Relaxed structures: Zr2TiSi2

In Zr2TiSi2, one Ti atom in 6 was replaced by Sc or V. All runs used one cell of 30 atoms, in which the atoms and the lattice relaxed.

Zr2TiSi2 (P4/mbm), relaxed in r2SCAN+SOC:
{"group": "P4/mbm", "cell": {"a": 6.866, "c": 3.751}, "sites": [["Si", "4h", 0.1254, 0.3746, 0.5], ["Ti", "2b", 0, 0, 0.5], ["Zr", "4g", 0.174, 0.674, 0]]}

Zr2TiSi2 (P4/mbm), relaxed in HSE06:
{"group": "P4/mbm", "cell": {"a": 6.846, "c": 3.738}, "sites": [["Si", "4h", 0.1262, 0.3738, 0.5], ["Ti", "2b", 0, 0, 0.5], ["Zr", "4g", 0.1735, 0.6735, 0]]}

Zr2TiSi2 (P4/mbm), relaxed in HSEsol:
{"group": "P4/mbm", "cell": {"a": 6.807, "c": 3.71}, "sites": [["Si", "4h", 0.1262, 0.3738, 0.5], ["Ti", "2b", 0, 0, 0.5], ["Zr", "4g", 0.1736, 0.6736, 0]]}

Sc substituting for Ti in Zr2TiSi2 (P4/mbm), 1 in 6, relaxed in r2SCAN:
{"group": "P4/m", "cell": {"a": 6.902, "c": 11.25}, "sites": [["Sc", "1a", 0, 0, 0], ["Si", "4j", 0.1278, 0.3794, 0], ["Si", "8l", 0.1251, 0.3741, 0.3337], ["Ti", "1c", 0.5, 0.5, 0], ["Ti", "2g", 0, 0, 0.3352], ["Ti", "2h", 0.5, 0.5, 0.3322], ["Zr", "4k", 0.1739, 0.674, 0.5], ["Zr", "8l", 0.176, 0.6709, 0.1678]]}

Sc substituting for Ti in Zr2TiSi2 (P4/mbm), 1 in 6, relaxed in PBEsol:
{"group": "P4/m", "cell": {"a": 6.854, "c": 11.121}, "sites": [["Sc", "1a", 0, 0, 0], ["Si", "4j", 0.1281, 0.3789, 0], ["Si", "8l", 0.1253, 0.3737, 0.3337], ["Ti", "1c", 0.5, 0.5, 0], ["Ti", "2g", 0, 0, 0.3352], ["Ti", "2h", 0.5, 0.5, 0.3323], ["Zr", "4k", 0.1742, 0.6739, 0.5], ["Zr", "8l", 0.1761, 0.6712, 0.1677]]}

Sc substituting for Ti in Zr2TiSi2 (P4/mbm), 1 in 6, relaxed in r2SCAN+SOC:
{"group": "P4/m", "cell": {"a": 6.901, "c": 11.251}, "sites": [["Sc", "1a", 0, 0, 0], ["Si", "4j", 0.1278, 0.3795, 0], ["Si", "8l", 0.125, 0.3741, 0.3338], ["Ti", "1c", 0.5, 0.5, 0], ["Ti", "2g", 0, 0, 0.3359], ["Ti", "2h", 0.5, 0.5, 0.3318], ["Zr", "4k", 0.1741, 0.6738, 0.5], ["Zr", "8l", 0.1761, 0.6707, 0.1679]]}

Sc substituting for Ti in Zr2TiSi2 (P4/mbm), 1 in 6, relaxed in HSE06:
{"group": "P4/m", "cell": {"a": 6.88, "c": 11.225}, "sites": [["Sc", "1a", 0, 0, 0], ["Si", "4j", 0.1291, 0.379, 0], ["Si", "8l", 0.1259, 0.3732, 0.3338], ["Ti", "1c", 0.5, 0.5, 0], ["Ti", "2g", 0, 0, 0.3375], ["Ti", "2h", 0.5, 0.5, 0.3303], ["Zr", "4k", 0.1736, 0.6734, 0.5], ["Zr", "8l", 0.1757, 0.6699, 0.1679]]}

Sc substituting for Ti in Zr2TiSi2 (P4/mbm), 1 in 6, relaxed in HSEsol:
{"group": "P4/m", "cell": {"a": 6.84, "c": 11.145}, "sites": [["Sc", "1a", 0, 0, 0], ["Si", "4j", 0.1292, 0.3791, 0], ["Si", "8l", 0.1259, 0.3731, 0.3338], ["Ti", "1c", 0.5, 0.5, 0], ["Ti", "2g", 0, 0, 0.3377], ["Ti", "2h", 0.5, 0.5, 0.3302], ["Zr", "4k", 0.1737, 0.6734, 0.5], ["Zr", "8l", 0.1757, 0.67, 0.1678]]}

V substituting for Ti in Zr2TiSi2 (P4/mbm), 1 in 6, relaxed in r2SCAN:
{"group": "P4/m", "cell": {"a": 6.832, "c": 11.286}, "sites": [["Si", "4j", 0.1248, 0.3724, 0], ["Si", "8l", 0.1259, 0.3749, 0.3331], ["Ti", "1c", 0.5, 0.5, 0], ["Ti", "2g", 0, 0, 0.3348], ["Ti", "2h", 0.5, 0.5, 0.3337], ["V", "1a", 0, 0, 0], ["Zr", "4k", 0.1741, 0.6741, 0.5], ["Zr", "8l", 0.1724, 0.6765, 0.1658]]}

V substituting for Ti in Zr2TiSi2 (P4/mbm), 1 in 6, relaxed in PBEsol:
{"group": "P4/m", "cell": {"a": 6.785, "c": 11.164}, "sites": [["Si", "4j", 0.1251, 0.3715, 0], ["Si", "8l", 0.1264, 0.3745, 0.3332], ["Ti", "1c", 0.5, 0.5, 0], ["Ti", "2g", 0, 0, 0.3338], ["Ti", "2h", 0.5, 0.5, 0.3336], ["V", "1a", 0, 0, 0], ["Zr", "4k", 0.1741, 0.6742, 0.5], ["Zr", "8l", 0.1725, 0.6762, 0.166]]}

V substituting for Ti in Zr2TiSi2 (P4/mbm), 1 in 6, relaxed in r2SCAN+SOC:
{"group": "P4/m", "cell": {"a": 6.833, "c": 11.281}, "sites": [["Si", "4j", 0.1248, 0.3724, 0], ["Si", "8l", 0.1259, 0.3749, 0.3332], ["Ti", "1c", 0.5, 0.5, 0], ["Ti", "2g", 0, 0, 0.3349], ["Ti", "2h", 0.5, 0.5, 0.3341], ["V", "1a", 0, 0, 0], ["Zr", "4k", 0.1741, 0.6741, 0.5], ["Zr", "8l", 0.1724, 0.6766, 0.1659]]}

V substituting for Ti in Zr2TiSi2 (P4/mbm), 1 in 6, relaxed in HSE06:
{"group": "P4/m", "cell": {"a": 6.812, "c": 11.245}, "sites": [["Si", "4j", 0.1257, 0.3724, 0], ["Si", "8l", 0.1267, 0.3743, 0.3331], ["Ti", "1c", 0.5, 0.5, 0], ["Ti", "2g", 0, 0, 0.337], ["Ti", "2h", 0.5, 0.5, 0.3341], ["V", "1a", 0, 0, 0], ["Zr", "4k", 0.1738, 0.6733, 0.5], ["Zr", "8l", 0.1718, 0.6766, 0.1656]]}

V substituting for Ti in Zr2TiSi2 (P4/mbm), 1 in 6, relaxed in HSEsol:
{"group": "P4/m", "cell": {"a": 6.772, "c": 11.164}, "sites": [["Si", "4j", 0.1256, 0.3722, 0], ["Si", "8l", 0.1267, 0.3743, 0.3332], ["Ti", "1c", 0.5, 0.5, 0], ["Ti", "2g", 0, 0, 0.3366], ["Ti", "2h", 0.5, 0.5, 0.3341], ["V", "1a", 0, 0, 0], ["Zr", "4k", 0.1738, 0.6734, 0.5], ["Zr", "8l", 0.1719, 0.6765, 0.1657]]}
